Relaxed structures: HfTa2Nb2C5

One point defect at a time was put into HfTa2Nb2C5: C vacancy (site 1 of 5); C vacancy (site 5 of 5). The perfect cell has 30 atoms. Its lattice was held, and the atoms relaxed.

A neutral C vacancy (site 1 of 5) in HfTa2Nb2C5 (Cm), 30-atom cell, relaxed in PBEsol:
29
Lattice="0 4.9983 5.0005 0 5.0009 -5.0005 -6.7135 4.9996 0" pbc="T T T"
Nb -4.463 8.006 -3.967
Nb -2.25 5.984 -3.036
C 0 5.99 -2.978
C -2.228 3.965 -1.992
Ta 0 4.09 -2.028
C -4.485 8.964 -1.992
Ta -2.238 9.023 -2.01
Ta -4.362 6.998 -0.993
C -2.251 7.015 -1.017
Ta 0 7.006 -0.99
C -4.463 12.014 -1.017
C -4.474 5.017 -0.026
Hf -2.228 4.979 0.003
C 0 4.997 -0.009
Hf -4.485 9.979 0.003
C -2.24 10.017 -0.026
Hf 0 9.955 0.003
C -2.232 2.983 1.006
C -4.481 7.982 1.006
Nb -2.251 8.004 1.034
C 0 8.015 1.019
Nb 0 3.006 1.093
Nb 0 5.977 1.919
Nb -4.464 5.983 1.965
C -2.228 6.007 2.029
C -4.486 11.007 2.029
C 0 3.986 2.99
Ta -4.475 9.022 2.991
Ta -2.352 6.996 4.008

A neutral C vacancy (site 5 of 5) in HfTa2Nb2C5 (Cm), 30-atom cell, relaxed in PBEsol:
29
Lattice="0 4.9983 5.0005 0 5.0009 -5.0005 -6.7135 4.9996 0" pbc="T T T"
Nb -4.47 7.986 -3.996
Nb -2.246 5.995 -2.989
C 0 6.001 -2.958
Ta 0 3.973 -2.118
C -2.235 3.976 -2
C -4.479 8.976 -2
Ta -2.244 8.998 -2.019
C 0 2.035 -1.012
Ta -4.469 7.016 -0.996
C -2.237 7.017 -1.018
Ta 0 7.108 -1.018
C -4.477 12.017 -1.018
Hf 0 0.004 0.002
C -4.432 5.011 -0.019
Hf -2.25 5.006 -0.001
Hf -4.463 10.005 -0.001
C -2.281 10.01 -0.019
Nb 0 2.88 1.03
C -2.234 2.996 1.011
C -4.479 7.996 1.011
Nb -2.244 7.985 1.004
C 0 7.977 1.01
Nb -4.468 5.994 2.012
C -2.237 6.004 2.02
C -4.477 11.004 2.02
Nb 0 6.019 2.108
C 0 3.976 2.984
Ta -4.47 8.997 2.982
Ta -2.245 7.015 4.005
